Relaxed structures: PdCu4Sb

In PdCu4Sb, one Cu atom in 16 was replaced by Li, Co or Pt. All runs used one cell of 24 atoms, in which the atoms and the lattice relaxed.

PdCu4Sb (F-43m), relaxed in HSE06:
{"group": "F-43m", "cell": {"a": 6.968}, "sites": [["Cu", "16e", 0.1255, 0.1255, 0.6255], ["Pd", "4a", 0, 0, 0], ["Sb", "4c", 0.25, 0.25, 0.25]]}

Li substituting for Cu in PdCu4Sb (F-43m), 1 in 16, relaxed in r2SCAN:
{"group": "R3m", "cell": {"a": 9.766, "c": 11.995}, "sites": [["Cu", "9b", 0.0829, 0.1658, 0.7925], ["Cu", "9b", 0.1666, 0.0833, 0.4577], ["Cu", "9b", 0.167, 0.3339, 0.9591], ["Cu", "18c", 0.0008, 0.2504, 0.125], ["Li", "3a", 0, 0, 0.6261], ["Pd", "3a", 0, 0, 0.9999], ["Pd", "9b", 0.1693, 0.3386, 0.3334], ["Sb", "3a", 0, 0, 0.2499], ["Sb", "9b", 0.167, 0.3341, 0.5822]]}

Li substituting for Cu in PdCu4Sb (F-43m), 1 in 16, relaxed in PBEsol:
{"group": "R3m", "cell": {"a": 9.716, "c": 11.925}, "sites": [["Cu", "9b", 0.0829, 0.1658, 0.7918], ["Cu", "9b", 0.1667, 0.0833, 0.4582], ["Cu", "9b", 0.1669, 0.3337, 0.959], ["Cu", "18c", 0.0008, 0.2503, 0.125], ["Li", "3a", 0, 0, 0.6261], ["Pd", "3a", 0, 0, 0.9993], ["Pd", "9b", 0.1687, 0.3375, 0.3331], ["Sb", "3a", 0, 0, 0.2503], ["Sb", "9b", 0.1671, 0.3342, 0.5827]]}

Li substituting for Cu in PdCu4Sb (F-43m), 1 in 16, relaxed in HSE06:
{"group": "R3m", "cell": {"a": 9.856, "c": 12.049}, "sites": [["Cu", "9b", 0.083, 0.1661, 0.7915], ["Cu", "9b", 0.1668, 0.0834, 0.4583], ["Cu", "9b", 0.1668, 0.3337, 0.959], ["Cu", "18c", 0.0009, 0.2501, 0.1251], ["Li", "3a", 0, 0, 0.6258], ["Pd", "3a", 0, 0, 0.9996], ["Pd", "9b", 0.1695, 0.339, 0.3338], ["Sb", "3a", 0, 0, 0.2505], ["Sb", "9b", 0.1676, 0.3352, 0.5818]]}

Co substituting for Cu in PdCu4Sb (F-43m), 1 in 16, spin-polarized, relaxed in r2SCAN:
{"group": "R3m", "cell": {"a": 9.76, "c": 12.047}, "sites": [["Co", "3a", 0, 0, 0.6245], ["Cu", "9b", 0.0829, 0.1657, 0.7931], ["Cu", "9b", 0.167, 0.334, 0.9587], ["Cu", "9b", 0.1673, 0.0837, 0.457], ["Cu", "18c", 0.0005, 0.2505, 0.1245], ["Pd", "3a", 0, 0, 0.0028], ["Pd", "9b", 0.1679, 0.3358, 0.3332], ["Sb", "3a", 0, 0, 0.2492], ["Sb", "9b", 0.0017, 0.5009, 0.2501]]}

Co substituting for Cu in PdCu4Sb (F-43m), 1 in 16, spin-polarized, relaxed in PBEsol:
{"group": "R3m", "cell": {"a": 9.681, "c": 12.012}, "sites": [["Co", "3a", 0, 0, 0.624], ["Cu", "9b", 0.0034, 0.5017, 0.6251], ["Cu", "9b", 0.0824, 0.1648, 0.7929], ["Cu", "9b", 0.1671, 0.0836, 0.4545], ["Cu", "18c", 0.0004, 0.2506, 0.1251], ["Pd", "3a", 0, 0, 0.0005], ["Pd", "9b", 0.1672, 0.3344, 0.3329], ["Sb", "3a", 0, 0, 0.2492], ["Sb", "9b", 0.0158, 0.5079, 0.2532]]}

Pt substituting for Cu in PdCu4Sb (F-43m), 1 in 16, relaxed in r2SCAN:
{"group": "R3m", "cell": {"a": 9.78, "c": 12.201}, "sites": [["Cu", "9b", 0.0013, 0.5006, 0.6253], ["Cu", "9b", 0.083, 0.166, 0.7996], ["Cu", "9b", 0.1679, 0.0839, 0.4497], ["Cu", "18c", 0.0004, 0.2513, 0.1245], ["Pd", "3a", 0, 0, 0.0037], ["Pd", "9b", 0.0068, 0.5034, 0.9988], ["Pt", "3a", 0, 0, 0.6252], ["Sb", "3a", 0, 0, 0.2452], ["Sb", "9b", 0.0071, 0.5036, 0.253]]}

Pt substituting for Cu in PdCu4Sb (F-43m), 1 in 16, relaxed in PBEsol:
{"group": "R3m", "cell": {"a": 9.728, "c": 12.127}, "sites": [["Cu", "9b", 0.0017, 0.5009, 0.6254], ["Cu", "9b", 0.0831, 0.1661, 0.7991], ["Cu", "9b", 0.1679, 0.0839, 0.4496], ["Cu", "18c", 0.0004, 0.2512, 0.1248], ["Pd", "3a", 0, 0, 0.0041], ["Pd", "9b", 0.0053, 0.5027, 0.9989], ["Pt", "3a", 0, 0, 0.6249], ["Sb", "3a", 0, 0, 0.2459], ["Sb", "9b", 0.0061, 0.503, 0.2524]]}

Pt substituting for Cu in PdCu4Sb (F-43m), 1 in 16, relaxed in HSE06:
{"group": "R3m", "cell": {"a": 9.829, "c": 12.343}, "sites": [["Cu", "9b", 0.0013, 0.5006, 0.6252], ["Cu", "9b", 0.0828, 0.1655, 0.7995], ["Cu", "9b", 0.1674, 0.0837, 0.4497], ["Cu", "18c", 0.0004, 0.2518, 0.1243], ["Pd", "3a", 0, 0, 0.0037], ["Pd", "9b", 0.0054, 0.5027, 0.9971], ["Pt", "3a", 0, 0, 0.6249], ["Sb", "3a", 0, 0, 0.2459], ["Sb", "9b", 0.0115, 0.5057, 0.2553]]}
